Crystal record: FeAl6Si2 (P-62m)

The starting structure is a calculated one from the Alexandria database (agm002329107).

How was it computed?
The geometry is from r2SCAN (our DFT code, 500 eV cutoff) under symmetry constraints. Values from PBEsol (our DFT code) and the machine-learned potential MACE-MPA-0 follow a separate relaxation.

Computing times, on virtual CPUs of a shared AMD EPYC server
Method | k-points | One run
r2SCAN (our DFT code) | 6×6×9 | 34 s on 1 CPU
r2SCAN (VASP) | 6×6×9 | not given
PBEsol (our DFT code) | 6×6×9 | 23 s on 1 CPU
r2SCAN (our DFT code, second run) | 6×6×9 | 16 s on 1 CPU
HSE06 (our DFT code) | 6×6×9 | 50 s on 4 CPUs
MACE-MPA-0 | n/a | under 1 s on 1 CPU
PBEsol+DMFT (w2dynamics) | 10×6×6 | not given
One run is the wall time to compute the 9-atom cell from scratch, at fixed geometry with those k-points, plus any analysis of its bands, orbitals and charges, which differs between methods. DMFT's k-points and times are for primitive cells, which can have fewer atoms, and one run covers its bands and all the iterations of its loop.

The properties listed below are for a state with no moment on Fe. The density of states is a broadened average over interpolated bands, and can be 20% or more from the value at the Fermi level itself.

Where are the atoms?
The crystal is hexagonal (P-62m). Its primitive cell in POSCAR format:
FeAl6Si2
1.0
6.638 0 0
-3.319 5.7487 0
0 0 3.5709
Al Si Fe
6 2 1
Direct
0.3713 0 0
0.6287 0.6287 0
0 0.3713 0
0.7528 0 0.5
0.2472 0.2472 0.5
0 0.7528 0.5
0.3333 0.6667 0.5
0.6667 0.3333 0.5
0 0 0

What does the calculation predict?
Property | r2SCAN | PBEsol | MACE-MPA-0
Formation energy (eV/atom) | −0.011 | −0.136 | −0.088
Volume per atom (Å³) | 15.14 | 15.11 | 15.04
Bulk modulus (GPa) | n/a | 104 | 90
Density of states at E_F (states/eV per atom) | 0.30 | 0.31 | n/a
Shear modulus (GPa) | n/a | 62 | 27
Debye temperature from elasticity (K) | n/a | 575 | 383
Highest phonon at Γ (cm⁻¹) | n/a | 363 | 331

It has no band gap in r2SCAN. It has none in HSE06 either. Dynamical mean-field theory (PBEsol+DMFT in w2dynamics; U = 6.6 eV and J = 0.82 eV on Fe d) describes the paramagnet at 600 K. Such results depend on U and J. The paramagnet is a Fermi liquid. It has a mass enhancement of 1.2 and no large unscreened d moment.

What is known of its stability?
At 0 K, PBEsol finds no imaginary vibration at the zone centre, though MACE-MPA-0 finds it unstable, with imaginary vibration in a supercell of 72 atoms (down to 98i cm⁻¹).